Relaxed structures: MgHgZn3S5

In MgHgZn3S5, every S atom was replaced by Se or Te. Each began in the structure of MgHgZn3S5, and the atoms and the lattice relaxed within its symmetry.

MgHgZn3S5 (R3m), relaxed in r2SCAN (our DFT code):
{"group": "R3m", "cell": {"a": 3.909, "c": 48.435}, "sites": [["Hg", "3a", 0, 0, 0.7987], ["Mg", "3a", 0, 0, 0.9989], ["S", "3a", 0, 0, 0.1552], ["S", "3a", 0, 0, 0.35], ["S", "3a", 0, 0, 0.5514], ["S", "3a", 0, 0, 0.7466], ["S", "3a", 0, 0, 0.9483], ["Zn", "3a", 0, 0, 0.2031], ["Zn", "3a", 0, 0, 0.3982], ["Zn", "3a", 0, 0, 0.5995]]}

MgHgZn3S5 (R3m), relaxed in optB88-vdW (VASP):
{"group": "R3m", "cell": {"a": 3.937, "c": 48.792}, "sites": [["Hg", "3a", 0, 0, 0.2015], ["Mg", "3a", 0, 0, 0.0011], ["S", "3a", 0, 0, 0.0513], ["S", "3a", 0, 0, 0.2538], ["S", "3a", 0, 0, 0.4483], ["S", "3a", 0, 0, 0.6505], ["S", "3a", 0, 0, 0.8446], ["Zn", "3a", 0, 0, 0.4002], ["Zn", "3a", 0, 0, 0.6022], ["Zn", "3a", 0, 0, 0.7967]]}

MgHgZn3S5 (R3m), relaxed in LDA (CP2K):
{"group": "R3m", "cell": {"a": 3.857, "c": 47.776}, "sites": [["Hg", "3a", 0, 0, 0.2011], ["Mg", "3a", 0, 0, 0.0013], ["S", "3a", 0, 0, 0.0525], ["S", "3a", 0, 0, 0.2531], ["S", "3a", 0, 0, 0.4489], ["S", "3a", 0, 0, 0.6493], ["S", "3a", 0, 0, 0.8448], ["Zn", "3a", 0, 0, 0.4008], ["Zn", "3a", 0, 0, 0.6012], ["Zn", "3a", 0, 0, 0.797]]}

MgHgZn3Se5 (R3m), relaxed in r2SCAN (our DFT code):
{"group": "R3m", "cell": {"a": 4.106, "c": 50.747}, "sites": [["Hg", "3a", 0, 0, 0.201], ["Mg", "3a", 0, 0, 0.001], ["Se", "3a", 0, 0, 0.0518], ["Se", "3a", 0, 0, 0.253], ["Se", "3a", 0, 0, 0.4489], ["Se", "3a", 0, 0, 0.6498], ["Se", "3a", 0, 0, 0.8453], ["Zn", "3a", 0, 0, 0.4006], ["Zn", "3a", 0, 0, 0.6014], ["Zn", "3a", 0, 0, 0.7972]]}

MgHgZn3Se5 (R3m), relaxed in PBEsol (our DFT code):
{"group": "R3m", "cell": {"a": 4.086, "c": 50.46}, "sites": [["Hg", "3a", 0, 0, 0.2009], ["Mg", "3a", 0, 0, 0.0011], ["Se", "3a", 0, 0, 0.0521], ["Se", "3a", 0, 0, 0.2528], ["Se", "3a", 0, 0, 0.4491], ["Se", "3a", 0, 0, 0.6494], ["Se", "3a", 0, 0, 0.8455], ["Zn", "3a", 0, 0, 0.4008], ["Zn", "3a", 0, 0, 0.601], ["Zn", "3a", 0, 0, 0.7973]]}

MgHgZn3Se5 (R3m), relaxed in LDA (CP2K):
{"group": "R3m", "cell": {"a": 4.056, "c": 50.082}, "sites": [["Hg", "3a", 0, 0, 0.2008], ["Mg", "3a", 0, 0, 0.0012], ["Se", "3a", 0, 0, 0.0524], ["Se", "3a", 0, 0, 0.2528], ["Se", "3a", 0, 0, 0.4492], ["Se", "3a", 0, 0, 0.6493], ["Se", "3a", 0, 0, 0.8454], ["Zn", "3a", 0, 0, 0.4009], ["Zn", "3a", 0, 0, 0.6008], ["Zn", "3a", 0, 0, 0.7973]]}

MgHgZn3Te5 (R3m), relaxed in r2SCAN (our DFT code):
{"group": "R3m", "cell": {"a": 4.429, "c": 54.598}, "sites": [["Hg", "3a", 0, 0, 0.7996], ["Mg", "3a", 0, 0, 0.999], ["Te", "3a", 0, 0, 0.1536], ["Te", "3a", 0, 0, 0.3511], ["Te", "3a", 0, 0, 0.5504], ["Te", "3a", 0, 0, 0.7481], ["Te", "3a", 0, 0, 0.9477], ["Zn", "3a", 0, 0, 0.202], ["Zn", "3a", 0, 0, 0.3997], ["Zn", "3a", 0, 0, 0.5989]]}

MgHgZn3Te5 (R3m), relaxed in PBEsol (our DFT code):
{"group": "R3m", "cell": {"a": 4.396, "c": 54.212}, "sites": [["Hg", "3a", 0, 0, 0.2003], ["Mg", "3a", 0, 0, 0.0011], ["Te", "3a", 0, 0, 0.0526], ["Te", "3a", 0, 0, 0.2517], ["Te", "3a", 0, 0, 0.4498], ["Te", "3a", 0, 0, 0.6486], ["Te", "3a", 0, 0, 0.8464], ["Zn", "3a", 0, 0, 0.4013], ["Zn", "3a", 0, 0, 0.6], ["Zn", "3a", 0, 0, 0.7981]]}

MgHgZn3Te5 (R3m), relaxed in optB88-vdW (VASP):
{"group": "R3m", "cell": {"a": 4.464, "c": 54.978}, "sites": [["Hg", "3a", 0, 0, 0.7994], ["Mg", "3a", 0, 0, 0.999], ["Te", "3a", 0, 0, 0.1537], ["Te", "3a", 0, 0, 0.3506], ["Te", "3a", 0, 0, 0.5506], ["Te", "3a", 0, 0, 0.7478], ["Te", "3a", 0, 0, 0.948], ["Zn", "3a", 0, 0, 0.2022], ["Zn", "3a", 0, 0, 0.3994], ["Zn", "3a", 0, 0, 0.5992]]}

MgHgZn3Te5 (R3m), relaxed in LDA (CP2K):
{"group": "R3m", "cell": {"a": 4.368, "c": 53.898}, "sites": [["Hg", "3a", 0, 0, 0.2003], ["Mg", "3a", 0, 0, 0.0013], ["Te", "3a", 0, 0, 0.0529], ["Te", "3a", 0, 0, 0.2518], ["Te", "3a", 0, 0, 0.4498], ["Te", "3a", 0, 0, 0.6485], ["Te", "3a", 0, 0, 0.8463], ["Zn", "3a", 0, 0, 0.4013], ["Zn", "3a", 0, 0, 0.5999], ["Zn", "3a", 0, 0, 0.798]]}

MgHgZn3Se5 (R3m), held on the lattice of MgHgZn3S5, relaxed in r2SCAN (our DFT code):
{"group": "R3m", "cell": {"a": 3.909, "c": 48.437}, "sites": [["Hg", "3a", 0, 0, 0.202], ["Mg", "3a", 0, 0, 0.0014], ["Se", "3a", 0, 0, 0.0517], ["Se", "3a", 0, 0, 0.2537], ["Se", "3a", 0, 0, 0.4485], ["Se", "3a", 0, 0, 0.6501], ["Se", "3a", 0, 0, 0.8446], ["Zn", "3a", 0, 0, 0.4001], ["Zn", "3a", 0, 0, 0.6016], ["Zn", "3a", 0, 0, 0.7964]]}

MgHgZn3Se5 (R3m), held on the lattice of MgHgZn3S5, relaxed in PBEsol (our DFT code):
{"group": "R3m", "cell": {"a": 3.888, "c": 48.123}, "sites": [["Hg", "3a", 0, 0, 0.2018], ["Mg", "3a", 0, 0, 0.0015], ["Se", "3a", 0, 0, 0.052], ["Se", "3a", 0, 0, 0.2536], ["Se", "3a", 0, 0, 0.4487], ["Se", "3a", 0, 0, 0.6499], ["Se", "3a", 0, 0, 0.8446], ["Zn", "3a", 0, 0, 0.4002], ["Zn", "3a", 0, 0, 0.6013], ["Zn", "3a", 0, 0, 0.7964]]}

MgHgZn3Se5 (R3m), held on the lattice of MgHgZn3S5, relaxed in LDA (CP2K):
{"group": "R3m", "cell": {"a": 3.857, "c": 47.779}, "sites": [["Hg", "3a", 0, 0, 0.2018], ["Mg", "3a", 0, 0, 0.0016], ["Se", "3a", 0, 0, 0.0522], ["Se", "3a", 0, 0, 0.2536], ["Se", "3a", 0, 0, 0.4487], ["Se", "3a", 0, 0, 0.6498], ["Se", "3a", 0, 0, 0.8446], ["Zn", "3a", 0, 0, 0.4002], ["Zn", "3a", 0, 0, 0.6012], ["Zn", "3a", 0, 0, 0.7964]]}
